Relaxed structures: ZnSiN2

Shear strain was applied to ZnSiN2 between [010] and [001]. The strain is the decrease of the right angle between them, in hundredths of a radian. Indices refer to the conventional cell of the ordered crystal (Pna21). Only the atoms relaxed in the strained cells.

ZnSiN2 (Pna21), +2.25% shear strain between [010] and [001], relaxed in PBE (VASP):
{"group": "Pc", "cell": {"a": 5.073, "b": 5.283, "c": 8.007, "beta": 128.01}, "sites": [["N", "2a", 0.2539, 0.1956, 0.9025], ["N", "2a", 0.5647, 0.358, 0.653], ["N", "2a", 0.7588, 0.141, 0.3482], ["N", "2a", 0.9502, 0.3055, 0.0992], ["Si", "2a", 0.6302, 0.3224, 0.1249], ["Si", "2a", 0.8815, 0.1779, 0.8746], ["Zn", "2a", 0.13, 0.3339, 0.6234], ["Zn", "2a", 0.3787, 0.1657, 0.3743]]}

ZnSiN2 (Pna21), +4.5% shear strain between [010] and [001], relaxed in PBE (VASP):
{"group": "Pc", "cell": {"a": 5.073, "b": 5.283, "c": 7.918, "beta": 127.22}, "sites": [["N", "2a", 0.2549, 0.1959, 0.9032], ["N", "2a", 0.5659, 0.3577, 0.6536], ["N", "2a", 0.7587, 0.1404, 0.3488], ["N", "2a", 0.9508, 0.3063, 0.1], ["Si", "2a", 0.6292, 0.3225, 0.1247], ["Si", "2a", 0.882, 0.1782, 0.8743], ["Zn", "2a", 0.1299, 0.3337, 0.6221], ["Zn", "2a", 0.3765, 0.1655, 0.3732]]}

ZnSiN2 (Pna21), +6.75% shear strain between [010] and [001], relaxed in PBE (VASP):
{"group": "Pc", "cell": {"a": 5.075, "b": 5.283, "c": 7.829, "beta": 126.43}, "sites": [["N", "2a", 0.256, 0.1962, 0.904], ["N", "2a", 0.5669, 0.3575, 0.6542], ["N", "2a", 0.7586, 0.1396, 0.3494], ["N", "2a", 0.9514, 0.3072, 0.1008], ["Si", "2a", 0.6284, 0.3226, 0.1245], ["Si", "2a", 0.8826, 0.1784, 0.874], ["Zn", "2a", 0.1297, 0.3335, 0.6208], ["Zn", "2a", 0.3744, 0.1654, 0.3722]]}
